Relaxed structures: Ce3Al

In Ce3Al, every Ce atom was replaced by Sc, Ti or La. Each began in the structure of Ce3Al, and the atoms and the lattice relaxed within its symmetry.

Ce3Al (P63/mmc), spin-polarized, unstable to distortion according to a learned potential, relaxed in PBE (VASP):
{"group": "P6_3/mmc", "cell": {"a": 6.703, "c": 5.3}, "sites": [["Al", "2c", "1/3", "2/3", 0.25], ["Ce", "6h", 0.185, 0.37, 0.75]]}

Sc3Al (P63/mmc), relaxed in PBE (VASP):
{"group": "P6_3/mmc", "cell": {"a": 6.313, "c": 5.039}, "sites": [["Al", "2c", "1/3", "2/3", 0.25], ["Sc", "6h", 0.1717, 0.3435, 0.75]]}

Ti3Al (P63/mmc), relaxed in PBE (VASP):
{"group": "P6_3/mmc", "cell": {"a": 5.753, "c": 4.652}, "sites": [["Al", "2c", "1/3", "2/3", 0.25], ["Ti", "6h", 0.1697, 0.3393, 0.75]]}

La3Al (P63/mmc), relaxed in PBE (VASP):
{"group": "P6_3/mmc", "cell": {"a": 7.228, "c": 5.47}, "sites": [["Al", "2c", "1/3", "2/3", 0.25], ["La", "6h", 0.1812, 0.3624, 0.75]]}

La3Al (P63/mmc), held on the lattice of Ce3Al, relaxed in PBE (VASP):
{"group": "P6_3/mmc", "cell": {"a": 6.703, "c": 5.3}, "sites": [["Al", "2c", "1/3", "2/3", 0.25], ["La", "6h", 0.178, 0.3559, 0.75]]}
